Relaxed structures: CdZn2STe2

The amount of Bi in CdZn2STe2 was varied, by putting it in place of one Te atom in cells of 24 and 12 atoms. In each cell the atoms and the lattice relaxed.

Bi substituting for Te in CdZn2STe2 (C222), 12.5% Bi, relaxed in r2SCAN:
24
Lattice="4.2745 7.1424 0 -4.2021 7.0997 0 -4.2383 -0.0214 9.8698" pbc="T T T"
Te -1.032 5.335 1.895
Te 1.105 8.907 1.912
Te -0.996 12.456 1.944
Bi -3.134 8.885 2.002
Zn -1.081 1.67 3.604
Zn -3.123 5.335 3.593
Zn 1.058 5.336 3.593
Zn -0.984 9.001 3.604
S -0.002 3.581 4.94
S -2.063 7.09 4.94
S -4.172 3.563 4.961
S 2.107 7.108 4.961
Zn -3.134 8.885 6.246
Zn -3.17 1.764 6.321
Zn -5.271 5.314 6.311
Zn -1.032 5.335 6.303
Te -3.15 5.344 7.946
Te -5.234 8.866 7.909
Te -1.033 8.905 7.909
Te -3.117 12.426 7.946
Cd -4.152 3.507 9.817
Cd -6.389 7.121 9.817
Cd -2.067 7.124 9.851
Cd -4.2 10.647 9.851

Bi substituting for Te in CdZn2STe2 (C222), 12.5% Bi, relaxed in PBEsol:
24
Lattice="4.2446 7.0445 0 -4.1786 7.0059 0 -4.2116 -0.0193 9.7441" pbc="T T T"
Te -1.028 5.264 1.869
Te 1.094 8.786 1.906
Te -0.995 12.289 1.93
Bi -3.117 8.767 1.981
Zn -3.102 5.268 3.547
Zn 1.045 5.26 3.547
Zn -1.077 1.667 3.582
Zn -0.979 8.861 3.582
S -4.141 3.52 4.899
S -0.014 3.525 4.872
S -2.042 7.003 4.872
S 2.085 7.008 4.899
Zn -3.15 1.742 6.236
Zn -5.24 5.245 6.216
Zn -1.028 5.264 6.22
Zn -3.117 8.767 6.153
Te -3.133 5.29 7.833
Te -5.202 8.745 7.801
Te -1.033 8.789 7.801
Te -3.102 12.244 7.833
Cd -4.118 3.467 9.684
Cd -6.361 7.023 9.684
Cd -2.048 7.034 9.735
Cd -4.187 10.5 9.735

Bi substituting for Te in CdZn2STe2 (C222), 25% Bi, relaxed in r2SCAN:
12
Lattice="4.1761 0.0109 0 -0.0182 -7.1137 0 2.0971 3.5623 -10.0446" pbc="T T T"
Bi 3.128 -1.77 -8.084
Te 5.225 1.792 -8.095
Zn 3.137 1.787 -6.388
Zn 5.216 -1.765 -6.282
S 4.14 -3.567 -4.994
S 2.115 0.026 -4.994
Zn 3.128 -1.77 -3.652
Zn 1.03 -5.333 -3.62
Te 3.118 -5.327 -1.969
Te 1.039 -1.776 -2.014
Cd 0.077 -3.562 -0.066
Cd 2.002 0.011 -0.066

Bi substituting for Te in CdZn2STe2 (C222), 25% Bi, relaxed in PBEsol:
12
Lattice="4.1494 0.0114 0 -0.0191 -7.0056 0 2.0843 3.5085 -9.942" pbc="T T T"
Bi 3.107 -1.743 -7.988
Te 5.192 1.766 -8.01
Zn 3.117 1.76 -6.321
Zn 5.182 -1.737 -6.203
S 4.113 -3.517 -4.941
S 2.101 0.032 -4.941
Zn 1.023 -5.251 -3.586
Zn 3.107 -1.743 -3.631
Te 1.033 -1.749 -2.01
Te 3.098 -5.246 -1.949
Cd 0.072 -3.503 -0.065
Cd 1.993 0.006 -0.065
